Tetragonal Ca2InSn from first principles

Ca2InSn was derived from Ca2ZnSn (P4/mmm) by replacing Zn by In.

Structure relaxed by r2SCAN in our DFT code. Relaxed separately: the hybrid HSE06 (our DFT code), PBEsol (our DFT code) and the machine-learned potential PET-OMat-S.

Computing times, on virtual CPUs of a shared AMD EPYC server
Method | k-points | One run
r2SCAN (our DFT code) | 8×8×11 | 50 s on 1 CPU
r2SCAN (GPAW) | 8×8×11 | not given
PBEsol (our DFT code) | 8×8×11 | 32 s on 1 CPU
OFR2 (VASP) | 8×8×11 | not given
r2SCAN (our DFT code, second run) | 8×8×11 | 21 s on 1 CPU
HSE06 (our DFT code) | 7×7×9 | 36 s on 4 CPUs
HSE12s (our DFT code) | 7×7×9 | 36 s on 4 CPUs
PET-OMat-S | n/a | under 1 s on 1 CPU
One run is the wall time to compute the 4-atom cell from scratch, at fixed geometry with those k-points, plus any analysis of its bands, orbitals and charges, which differs between methods.

The cell's proportions changed by 24% as it relaxed. A machine-learned potential finds that this structure, once disturbed, distorts and gains at least 17 meV per atom. The Fermi velocity is from interpolated bands, which at times puts it 10 to 20% too low. HSE06 tends to make a metal's bands too wide and its moments too large, so a GGA is often nearer to measurement. The density of states is a broadened average over interpolated bands, and can be 20% or more from the value at the Fermi level itself.

The crystal is tetragonal (P4/mmm). Its primitive cell in extended XYZ format, in Å:
4
Lattice="4.9527 0 0 0 4.9527 0 0 0 4.5338" pbc="T T T"
Ca 0 2.476 2.267
Ca 2.476 0 2.267
In 0 0 0
Sn 2.476 2.476 0

Property | r2SCAN | HSE06 | PBEsol | PET-OMat-S
Formation energy (eV/atom) | −0.637 | −0.561 | −0.599 | −0.560
Volume per atom (Å³) | 27.80 | 27.93 | 26.88 | 28.33
Bulk modulus (GPa) | n/a | 38 | 39 | 34
Density of states at E_F (states/eV per atom) | 0.32 | 0.31 | 0.37 | n/a
Shear modulus (GPa) | n/a | 29 | 26 | 28
Debye temperature from elasticity (K) | n/a | 269 | 256 | 266
Highest phonon at Γ (cm⁻¹) | n/a | 212 | 208 | 198
Mean Fermi velocity (10⁵ m/s) | 7.4 | 7.7 | 6.6 | n/a

It has no band gap in r2SCAN. It has none in HSE06 or HSE12s either.

At 0 K, PBEsol finds no imaginary vibration at the zone centre, though PET-OMat-S finds it unstable, with imaginary vibration in a supercell of 32 atoms (down to 43i cm⁻¹).